Magnetic moments of Li2MnF5 (C2/c)

The starting structure is Materials Project mp-556229.

Method
VASP relaxed the atoms and the lattice in PBE+U, with PBE PAW potentials (Li_sv, F, Mn_pv), a 520 eV cutoff, Gaussian smearing of 0.05 eV, U = 3.9 eV on Mn d and 5×5×3 k-points along the computed cell's own vectors. r2SCAN was run once at that geometry, with no U, from the same starting spins. The spins are collinear and spin–orbit coupling is left out, so no moment has an orbital part. An atom's moment is the part within a sphere round it, so the atoms' moments needn't add up to the cell's. In a test, such moments on V to Ni lay typically 0.2 to 0.4 μB from measured ordered moments. In a test, a search of spin orders like the one below ended with antiparallel spins for three in four known antiferromagnets, and with parallel ones for seven in eight ferromagnets.

Computing times, on virtual CPUs of a shared Intel Xeon server
Method | k-points | Work | Runs | Total CPU time
PBE+U (VASP) | 5×5×3 | 1 cell of 16 atoms, relaxed | 7 | 71 min
r2SCAN (VASP) | 5×5×3 | 1 cell of 16 atoms, fixed geometry | 1 | 51 min
A total includes any relaxation, mostly from another method's geometry, and further runs for band edges, spin states, other properties or references, whose cells and meshes can differ.

The PBE+U formation energy is against the pure elements, each relaxed by the same method but with no U on Mn. It includes the fitted corrections of Wang et al. (2021) that the Materials Project uses: −0.462 eV for each F and −1.668 eV for each Mn. In a test on known compounds, such values lay typically 0.05 eV per atom from measured enthalpies, and over 0.18 in one case of ten. It doesn't show whether the crystal is stable against other compounds.

Results
Net spin moment of the 16-atom cell: PBE+U gives 0.00 μB, r2SCAN gives 0.00 μB
Formation energy: PBE+U gives −3.019 eV/atom
Volume: PBE+U gives 11.09 Å³ per atom

In PBE+U the state given has antiparallel spins that cancel, and a gap at the computed k-points. Its spins started with sizes of 5 μB on Mn. The crystal was first relaxed from a start with parallel spins, and one other pattern of signs was then tried at that geometry. That lay 7 meV per atom of Mn below the first state, so it was relaxed in its turn and is the one given. The first had parallel spins, with a net moment of 8.00 μB for this cell. So small a difference leaves the true order open. The relaxation kept the symmetry of the atoms and their starting spins. Any distortions of under 0.02 Å were then averaged out.

Structure
The crystal is monoclinic (C2/c). Its 16-atom cell in POSCAR format:
Li2MnF5
1.0
5.0777 -2.5035 0.0156
5.0777 2.5035 0.0156
-2.8257 0 6.9699
Li F Mn
4 10 2
Direct
0.6455 0.6313 0.2505
0.6313 0.6455 0.7505
0.3545 0.3687 0.7495
0.3687 0.3545 0.2495
0.7865 0.2135 0.75
0.2135 0.7865 0.25
0.3977 0.7776 0.9551
0.2224 0.6023 0.5449
0.6023 0.2224 0.0449
0.7776 0.3977 0.4551
0.0243 0.3318 0.1473
0.6682 0.9757 0.3527
0.9757 0.6682 0.8527
0.3318 0.0243 0.6473
0 0 0.5
0 0 0

Spin moments in μB, in the same order of atoms:
PBE+U: 0.00 0.00 0.00 0.00 0.00 0.00 0.00 0.00 0.00 0.00 0.00 0.00 0.00 0.00 3.83 −3.83
r2SCAN: 0.00 0.00 0.00 0.00 0.00 0.00 −0.01 0.01 −0.01 0.01 −0.01 0.01 −0.01 0.01 3.74 −3.74